Relaxed structures: SnO2

Biaxial strain was applied to SnO2 in the (100) plane. Positive strain is tensile. The atoms and the rest of the lattice relaxed, so that the only stress is the imposed one.

SnO2 (P42/mnm), relaxed in AM05 (VASP):
{"group": "P4_2/mnm", "cell": {"a": 4.783, "c": 3.211}, "sites": [["O", "4f", 0.1936, 0.8064, 0.5], ["Sn", "2a", 0, 0, 0]]}

SnO2 (P42/mnm), relaxed in r2SCAN+rVV10 (our DFT code):
{"group": "P4_2/mnm", "cell": {"a": 4.745, "c": 3.198}, "sites": [["O", "4f", 0.1942, 0.8058, 0.5], ["Sn", "2a", 0, 0, 0]]}

SnO2 (P42/mnm), relaxed in WC (SIESTA):
{"group": "P4_2/mnm", "cell": {"a": 4.809, "c": 3.265}, "sites": [["O", "4f", 0.1928, 0.8072, 0.5], ["Sn", "2a", 0, 0, 0]]}

SnO2 (P42/mnm), -3% biaxial strain in the (100) plane, relaxed in HSE06 (our DFT code):
{"group": "Pnnm", "cell": {"a": 4.613, "b": 4.936, "c": 3.093}, "sites": [["O", "4g", 0.2076, 0.8162, 0.5], ["Sn", "2a", 0, 0, 0]]}

SnO2 (P42/mnm), -3% biaxial strain in the (100) plane, relaxed in PBEsol (our DFT code):
{"group": "Pnnm", "cell": {"a": 4.626, "b": 4.956, "c": 3.116}, "sites": [["O", "4g", 0.2111, 0.8195, 0.5], ["Sn", "2a", 0, 0, 0]]}

SnO2 (P42/mnm), -3% biaxial strain in the (100) plane, relaxed in r2SCAN (our DFT code):
{"group": "Pnnm", "cell": {"a": 4.617, "b": 4.942, "c": 3.105}, "sites": [["O", "4g", 0.2097, 0.8175, 0.5], ["Sn", "2a", 0, 0, 0]]}

SnO2 (P42/mnm), -3% biaxial strain in the (100) plane, relaxed in AM05 (VASP):
{"group": "Pnnm", "cell": {"a": 4.64, "b": 4.971, "c": 3.115}, "sites": [["O", "4g", 0.2101, 0.8187, 0.5], ["Sn", "2a", 0, 0, 0]]}

SnO2 (P42/mnm), -3% biaxial strain in the (100) plane, relaxed in r2SCAN+rVV10 (our DFT code):
{"group": "Pnnm", "cell": {"a": 4.603, "b": 4.928, "c": 3.103}, "sites": [["O", "4g", 0.2119, 0.8191, 0.5], ["Sn", "2a", 0, 0, 0]]}

SnO2 (P42/mnm), -3% biaxial strain in the (100) plane, relaxed in WC (SIESTA):
{"group": "Pnnm", "cell": {"a": 4.665, "b": 4.998, "c": 3.167}, "sites": [["O", "4g", 0.2198, 0.8291, 0.5], ["Sn", "2a", 0, 0, 0]]}

SnO2 (P42/mnm), -1.5% biaxial strain in the (100) plane, relaxed in HSE06 (our DFT code):
{"group": "Pnnm", "cell": {"a": 4.684, "b": 4.847, "c": 3.141}, "sites": [["O", "4g", 0.1999, 0.8107, 0.5], ["Sn", "2a", 0, 0, 0]]}

SnO2 (P42/mnm), -1.5% biaxial strain in the (100) plane, relaxed in PBEsol (our DFT code):
{"group": "Pnnm", "cell": {"a": 4.698, "b": 4.865, "c": 3.164}, "sites": [["O", "4g", 0.2017, 0.8127, 0.5], ["Sn", "2a", 0, 0, 0]]}

SnO2 (P42/mnm), -1.5% biaxial strain in the (100) plane, relaxed in r2SCAN (our DFT code):
{"group": "Pnnm", "cell": {"a": 4.689, "b": 4.852, "c": 3.153}, "sites": [["O", "4g", 0.2014, 0.8116, 0.5], ["Sn", "2a", 0, 0, 0]]}

SnO2 (P42/mnm), -1.5% biaxial strain in the (100) plane, relaxed in AM05 (VASP):
{"group": "Pnnm", "cell": {"a": 4.712, "b": 4.879, "c": 3.163}, "sites": [["O", "4g", 0.2007, 0.8119, 0.5], ["Sn", "2a", 0, 0, 0]]}

SnO2 (P42/mnm), -1.5% biaxial strain in the (100) plane, relaxed in r2SCAN+rVV10 (our DFT code):
{"group": "Pnnm", "cell": {"a": 4.674, "b": 4.838, "c": 3.151}, "sites": [["O", "4g", 0.2019, 0.8117, 0.5], ["Sn", "2a", 0, 0, 0]]}

SnO2 (P42/mnm), -1.5% biaxial strain in the (100) plane, relaxed in WC (SIESTA):
{"group": "Pnnm", "cell": {"a": 4.737, "b": 4.908, "c": 3.216}, "sites": [["O", "4g", 0.2084, 0.8208, 0.5], ["Sn", "2a", 0, 0, 0]]}

SnO2 (P42/mnm), +1.5% biaxial strain in the (100) plane, relaxed in HSE06 (our DFT code):
{"group": "Pnnm", "cell": {"a": 4.665, "b": 4.827, "c": 3.236}, "sites": [["O", "4g", 0.1965, 0.8096, 0.5], ["Sn", "2a", 0, 0, 0]]}

SnO2 (P42/mnm), +1.5% biaxial strain in the (100) plane, relaxed in PBEsol (our DFT code):
{"group": "Pnnm", "cell": {"a": 4.675, "b": 4.841, "c": 3.26}, "sites": [["O", "4g", 0.1971, 0.8106, 0.5], ["Sn", "2a", 0, 0, 0]]}

SnO2 (P42/mnm), +1.5% biaxial strain in the (100) plane, relaxed in r2SCAN (our DFT code):
{"group": "Pnnm", "cell": {"a": 4.669, "b": 4.831, "c": 3.249}, "sites": [["O", "4g", 0.1971, 0.8098, 0.5], ["Sn", "2a", 0, 0, 0]]}

SnO2 (P42/mnm), +1.5% biaxial strain in the (100) plane, relaxed in AM05 (VASP):
{"group": "Pnnm", "cell": {"a": 4.689, "b": 4.855, "c": 3.259}, "sites": [["O", "4g", 0.1966, 0.8104, 0.5], ["Sn", "2a", 0, 0, 0]]}

SnO2 (P42/mnm), +1.5% biaxial strain in the (100) plane, relaxed in r2SCAN+rVV10 (our DFT code):
{"group": "Pnnm", "cell": {"a": 4.652, "b": 4.816, "c": 3.247}, "sites": [["O", "4g", 0.1977, 0.8102, 0.5], ["Sn", "2a", 0, 0, 0]]}

SnO2 (P42/mnm), +1.5% biaxial strain in the (100) plane, relaxed in WC (SIESTA):
{"group": "Pnnm", "cell": {"a": 4.707, "b": 4.881, "c": 3.314}, "sites": [["O", "4g", 0.1983, 0.8136, 0.5], ["Sn", "2a", 0, 0, 0]]}

SnO2 (P42/mnm), +3% biaxial strain in the (100) plane, relaxed in HSE06 (our DFT code):
{"group": "Pnnm", "cell": {"a": 4.577, "b": 4.898, "c": 3.284}, "sites": [["O", "4g", 0.1978, 0.8115, 0.5], ["Sn", "2a", 0, 0, 0]]}

SnO2 (P42/mnm), +3% biaxial strain in the (100) plane, relaxed in PBEsol (our DFT code):
{"group": "Pnnm", "cell": {"a": 4.583, "b": 4.912, "c": 3.308}, "sites": [["O", "4g", 0.1986, 0.8127, 0.5], ["Sn", "2a", 0, 0, 0]]}

SnO2 (P42/mnm), +3% biaxial strain in the (100) plane, relaxed in r2SCAN (our DFT code):
{"group": "Pnnm", "cell": {"a": 4.58, "b": 4.903, "c": 3.297}, "sites": [["O", "4g", 0.1984, 0.8118, 0.5], ["Sn", "2a", 0, 0, 0]]}

SnO2 (P42/mnm), +3% biaxial strain in the (100) plane, relaxed in AM05 (VASP):
{"group": "Pnnm", "cell": {"a": 4.596, "b": 4.927, "c": 3.308}, "sites": [["O", "4g", 0.198, 0.8125, 0.5], ["Sn", "2a", 0, 0, 0]]}

SnO2 (P42/mnm), +3% biaxial strain in the (100) plane, relaxed in r2SCAN+rVV10 (our DFT code):
{"group": "Pnnm", "cell": {"a": 4.562, "b": 4.887, "c": 3.295}, "sites": [["O", "4g", 0.1992, 0.8123, 0.5], ["Sn", "2a", 0, 0, 0]]}

SnO2 (P42/mnm), +3% biaxial strain in the (100) plane, relaxed in WC (SIESTA):
{"group": "Pnnm", "cell": {"a": 4.609, "b": 4.953, "c": 3.363}, "sites": [["O", "4g", 0.1988, 0.8147, 0.5], ["Sn", "2a", 0, 0, 0]]}

SnO2 (P42/mnm), +3% biaxial strain in the (100) plane, other dimensions held, relaxed in HSE06 (our DFT code):
{"group": "Pnnm", "cell": {"a": 4.755, "b": 4.898, "c": 3.284}, "sites": [["O", "4g", 0.194, 0.8094, 0.5], ["Sn", "2a", 0, 0, 0]]}

SnO2 (P42/mnm), +3% biaxial strain in the (100) plane, other dimensions held, relaxed in PBEsol (our DFT code):
{"group": "Pnnm", "cell": {"a": 4.769, "b": 4.912, "c": 3.308}, "sites": [["O", "4g", 0.1942, 0.8098, 0.5], ["Sn", "2a", 0, 0, 0]]}

SnO2 (P42/mnm), +3% biaxial strain in the (100) plane, other dimensions held, relaxed in r2SCAN (our DFT code):
{"group": "Pnnm", "cell": {"a": 4.76, "b": 4.903, "c": 3.297}, "sites": [["O", "4g", 0.1945, 0.8093, 0.5], ["Sn", "2a", 0, 0, 0]]}

SnO2 (P42/mnm), +3% biaxial strain in the (100) plane, other dimensions held, relaxed in AM05 (VASP):
{"group": "Pnnm", "cell": {"a": 4.783, "b": 4.927, "c": 3.308}, "sites": [["O", "4g", 0.1939, 0.8099, 0.5], ["Sn", "2a", 0, 0, 0]]}

SnO2 (P42/mnm), +3% biaxial strain in the (100) plane, other dimensions held, relaxed in r2SCAN+rVV10 (our DFT code):
{"group": "Pnnm", "cell": {"a": 4.745, "b": 4.887, "c": 3.295}, "sites": [["O", "4g", 0.1948, 0.8092, 0.5], ["Sn", "2a", 0, 0, 0]]}

SnO2 (P42/mnm), +3% biaxial strain in the (100) plane, other dimensions held, relaxed in WC (SIESTA):
{"group": "Pnnm", "cell": {"a": 4.809, "b": 4.953, "c": 3.363}, "sites": [["O", "4g", 0.1937, 0.8109, 0.5], ["Sn", "2a", 0, 0, 0]]}
